Monoclinic Ba4Sr3MgSn4 from first principles

Ba4Sr3MgSn4 was derived from BaSrSi (Pnma) by replacing 25% of the Sr by Mg in an ordered pattern, then replacing Si by Sn.

How was it computed?
HSE06: hybrid DFT (VASP), gave the structure
r2SCAN: meta-GGA DFT (VASP), relaxed for itself
PET-OMat-S: machine-learned potential, relaxed for itself

Computing times, on virtual CPUs of a shared Intel Xeon server
Method | k-points | One run
HSE06 (VASP) | 2×3×2 | 7.7 min on 16 CPUs
r2SCAN (VASP) | 3×5×3 | 5.9 min on 4 CPUs
MGGAC (VASP) | 3×5×3 | 10 min on 2 CPUs
r2SCAN0 (VASP) | 2×3×2 | 5.5 min on 16 CPUs
G0W0@r2SCAN (VASP) | 2×3×2 | 44 min on 16 CPUs
evGW0@r2SCAN (VASP) | 1×2×1 | 7.7 min on 8 CPUs
PET-OMat-S | n/a | under 1 s on 1 CPU
One run is the wall time to compute the 12-atom cell from scratch, at fixed geometry with those k-points, plus any analysis of its bands, orbitals and charges, which differs between methods. Semilocal runs correct the energies, forces and stresses of HSE06 (VASP) for a coarse k-mesh, and a single run's time leaves them out.

The HSE06 k-mesh is coarse, which can put its gap about 0.05 eV off.

What does the calculation predict?
Method | Band gap (eV) | Formation energy (eV/atom) | Volume per atom (Å³) | Bulk modulus (GPa)
HSE06 | 0.46 | −0.689 | 39.40 | n/a
r2SCAN | 0.33 | −0.744 | 39.31 | n/a
PET-OMat-S | n/a | −0.609 | 39.80 | 24

In HSE06 the valence edge is mainly Sn p. The self-consistent evGW0@r2SCAN in the program VASP gives a band gap of 0.27 eV. r2SCAN0 typically makes a semiconductor's gap 0.7 eV too wide. The hybrid r2SCAN0 in the program VASP disagrees on the band gap, giving 1.21 eV. Local-orbital PBEsol+D3(BJ) in the program GPAW disagrees on the band gap, giving 0.03 eV. mBJ in the program VASP has no result, as it failed a test of convergence.

What is known of its stability?
At 0 K, PET-OMat-S finds no imaginary vibration in a supercell of 48 atoms.

Where are the atoms?
Monoclinic, Pm (No. 6), with a = 8.853 Å, b = 5.347 Å, c = 9.993 Å, β = 91.5°
Sn 1b (0.765, 1/2, 0.625), 1a (0.235, 0, 0.387), 1a (0.733, 0, 0.091), 1b (0.283, 1/2, 0.893)
Mg 1b (0.632, 1/2, 0.938)
Sr 1a (0.358, 0, 0.071), 1a (0.849, 0, 0.425), 1b (0.154, 1/2, 0.574)
Ba 1b (0.514, 1/2, 0.317), 1a (0.492, 0, 0.700), 1a (0.966, 0, 0.817), 1b (0.019, 1/2, 0.162)